Relaxed structures: CdF2

A uniaxial stress strained CdF2 along [111]. Positive strain is tensile. The atoms and the rest of the lattice relaxed, so that the only stress is the imposed one.

CdF2 (Fm-3m), relaxed in rev-vdW-DF2 (Quantum ESPRESSO):
{"group": "Fm-3m", "cell": {"a": 5.423}, "sites": [["Cd", "4a", 0, 0, 0], ["F", "8c", 0.25, 0.25, 0.25]]}

CdF2 (Fm-3m), relaxed in PBEsol+D3 (SIESTA):
{"group": "Fm-3m", "cell": {"a": 5.375}, "sites": [["Cd", "4a", 0, 0, 0], ["F", "8c", 0.25, 0.25, 0.25]]}

CdF2 (Fm-3m), -0.75% uniaxial strain along [111], relaxed in r2SCAN (VASP):
{"group": "R-3m", "cell": {"a": 3.832, "c": 9.289}, "sites": [["Cd", "3a", 0, 0, 0], ["F", "6c", 0, 0, 0.2505]]}

CdF2 (Fm-3m), -0.75% uniaxial strain along [111], relaxed in PBEsol (GPAW):
{"group": "R-3m", "cell": {"a": 3.814, "c": 9.243}, "sites": [["Cd", "3a", 0, 0, 0], ["F", "6c", 0, 0, 0.2504]]}

CdF2 (Fm-3m), -0.75% uniaxial strain along [111], relaxed in rev-vdW-DF2 (Quantum ESPRESSO):
{"group": "R-3m", "cell": {"a": 3.846, "c": 9.322}, "sites": [["Cd", "3a", 0, 0, 0], ["F", "6c", 0, 0, 0.2504]]}

CdF2 (Fm-3m), -0.75% uniaxial strain along [111], relaxed in PBEsol+D3 (SIESTA):
{"group": "R-3m", "cell": {"a": 3.813, "c": 9.239}, "sites": [["Cd", "3a", 0, 0, 0], ["F", "6c", 0, 0, 0.2506]]}

CdF2 (Fm-3m), -1.5% uniaxial strain along [111], relaxed in r2SCAN (VASP):
{"group": "R-3m", "cell": {"a": 3.844, "c": 9.219}, "sites": [["Cd", "3a", 0, 0, 0], ["F", "6c", 0, 0, 0.251]]}

CdF2 (Fm-3m), -1.5% uniaxial strain along [111], relaxed in PBEsol (GPAW):
{"group": "R-3m", "cell": {"a": 3.826, "c": 9.173}, "sites": [["Cd", "3a", 0, 0, 0], ["F", "6c", 0, 0, 0.2509]]}

CdF2 (Fm-3m), -1.5% uniaxial strain along [111], relaxed in rev-vdW-DF2 (Quantum ESPRESSO):
{"group": "R-3m", "cell": {"a": 3.858, "c": 9.252}, "sites": [["Cd", "3a", 0, 0, 0], ["F", "6c", 0, 0, 0.2509]]}

CdF2 (Fm-3m), -1.5% uniaxial strain along [111], relaxed in PBEsol+D3 (SIESTA):
{"group": "R-3m", "cell": {"a": 3.827, "c": 9.169}, "sites": [["Cd", "3a", 0, 0, 0], ["F", "6c", 0, 0, 0.2514]]}

CdF2 (Fm-3m), -2.25% uniaxial strain along [111], relaxed in r2SCAN (VASP):
{"group": "R-3m", "cell": {"a": 3.856, "c": 9.149}, "sites": [["Cd", "3a", 0, 0, 0], ["F", "6c", 0, 0, 0.2516]]}

CdF2 (Fm-3m), -2.25% uniaxial strain along [111], relaxed in PBEsol (GPAW):
{"group": "R-3m", "cell": {"a": 3.839, "c": 9.103}, "sites": [["Cd", "3a", 0, 0, 0], ["F", "6c", 0, 0, 0.2513]]}

CdF2 (Fm-3m), -2.25% uniaxial strain along [111], relaxed in rev-vdW-DF2 (Quantum ESPRESSO):
{"group": "R-3m", "cell": {"a": 3.871, "c": 9.181}, "sites": [["Cd", "3a", 0, 0, 0], ["F", "6c", 0, 0, 0.2515]]}

CdF2 (Fm-3m), -2.25% uniaxial strain along [111], relaxed in PBEsol+D3 (SIESTA):
{"group": "R-3m", "cell": {"a": 3.839, "c": 9.1}, "sites": [["Cd", "3a", 0, 0, 0], ["F", "6c", 0, 0, 0.252]]}

CdF2 (Fm-3m), -2.25% uniaxial strain along [111], other dimensions held, relaxed in r2SCAN (VASP):
{"group": "R-3m", "cell": {"a": 3.821, "c": 9.149}, "sites": [["Cd", "3a", 0, 0, 0], ["F", "6c", 0, 0, 0.2512]]}

CdF2 (Fm-3m), -2.25% uniaxial strain along [111], other dimensions held, relaxed in PBEsol (GPAW):
{"group": "R-3m", "cell": {"a": 3.802, "c": 9.103}, "sites": [["Cd", "3a", 0, 0, 0], ["F", "6c", 0, 0, 0.2511]]}

CdF2 (Fm-3m), -2.25% uniaxial strain along [111], other dimensions held, relaxed in rev-vdW-DF2 (Quantum ESPRESSO):
{"group": "R-3m", "cell": {"a": 3.834, "c": 9.181}, "sites": [["Cd", "3a", 0, 0, 0], ["F", "6c", 0, 0, 0.2512]]}

CdF2 (Fm-3m), -2.25% uniaxial strain along [111], other dimensions held, relaxed in PBEsol+D3 (SIESTA):
{"group": "R-3m", "cell": {"a": 3.8, "c": 9.1}, "sites": [["Cd", "3a", 0, 0, 0], ["F", "6c", 0, 0, 0.2514]]}
